Computed properties of Ga3Al2N3Sb2 (Cm)

Ga3Al2N3Sb2 was derived from In3Al2N3P2 (Cm; itself made from InN by substitution) by replacing In by Ga, then replacing P by Sb.

The geometry is from r2SCAN (VASP, 520 eV cutoff) under symmetry constraints. Values from PBEsol (VASP) and the machine-learned potential SevenNet-l3i5 follow a separate relaxation.

Computing times, on virtual CPUs of a shared Intel Xeon server
Method | k-points | One run
r2SCAN (VASP) | 9×7×9 | 4 min on 8 CPUs
PBEsol (VASP) | 9×7×9 | 3.5 min on 4 CPUs
TPSS (VASP) | 9×7×9 | 7.8 min on 8 CPUs
TASK (VASP) | 9×7×9 | 7.9 min on 8 CPUs
HSE06 (VASP) | 5×4×5 | 4.1 h on 16 CPUs
SevenNet-l3i5 | n/a | under 1 s on 1 CPU
One run is the wall time to compute the 10-atom cell from scratch, at fixed geometry with those k-points, plus any analysis of its bands, orbitals and charges, which differs between methods.

The cell's proportions changed by 30% as it relaxed. The density of states is a broadened average over interpolated bands, and can be 20% or more from the value at the Fermi level itself.

The crystal is monoclinic (Cm). Its primitive cell in POSCAR format:
Ga3Al2N3Sb2
1.0
0 3.2222 0
-1.1579 0 5.1503
9.2396 -1.6111 5.8745
N Al Sb Ga
3 2 2 3
Direct
0.4888 0.277 0.9776
0.659 0.0453 0.3181
0.9276 0.8409 0.8552
0.5762 0.276 0.1524
0.4327 0.643 0.8653
0.0971 0.639 0.1942
0.3137 0.5518 0.6274
0.9866 0.0522 0.9731
0.1918 0.8733 0.3837
0.8265 0.0515 0.653

Property | Method and value
Formation energy (eV/atom) | r2SCAN gives −0.367, PBEsol gives −0.326, SevenNet-l3i5 gives −0.211
Volume per atom (Å³) | r2SCAN gives 17.53, PBEsol gives 17.25, SevenNet-l3i5 gives 17.77
Bulk modulus (GPa) | SevenNet-l3i5 gives 43
Density of states at E_F (states/eV per atom) | r2SCAN gives 0.09, PBEsol gives 0.10

It has no band gap in r2SCAN, and the states at the Fermi level are mainly Ga s and Sb p.

At 0 K, SevenNet-l3i5 finds no imaginary vibration in a supercell of 80 atoms.